Relaxed structures: ZrAgCu4

One point defect at a time was put into ZrAgCu4: Zr-on-Cu antisite; Cu-on-Zr antisite. The perfect cell has 24 atoms. Its lattice was held, and the atoms relaxed.

A neutral Zr-on-Cu antisite in ZrAgCu4 (F-43m), 24-atom cell, relaxed in PBEsol (GPAW):
{"group": "R3m", "cell": {"a": 9.765, "c": 11.96}, "sites": [["Ag", "3a", 0, 0, 0.0033], ["Ag", "9b", 0.003, 0.5015, 0.0017], ["Cu", "9b", 0.0001, 0.5001, 0.6255], ["Cu", "9b", 0.0852, 0.1704, 0.7956], ["Cu", "9b", 0.1698, 0.0849, 0.4509], ["Cu", "18c", 0.0008, 0.2502, 0.1258], ["Zr", "3a", 0, 0, 0.2474], ["Zr", "3a", 0, 0, 0.6215], ["Zr", "9b", 0.1738, 0.3476, 0.584]]}

A neutral Cu-on-Zr antisite in ZrAgCu4 (F-43m), 24-atom cell, relaxed in PBEsol (GPAW):
{"group": "P-43m", "cell": {"a": 6.905}, "sites": [["Ag", "4e", 0.2513, 0.2513, 0.7487], ["Cu", "1b", 0.5, 0.5, 0.5], ["Cu", "4e", 0.1252, 0.1252, 0.1252], ["Cu", "12i", 0.1281, 0.3771, 0.3771], ["Zr", "3d", 0, 0, 0.5]]}
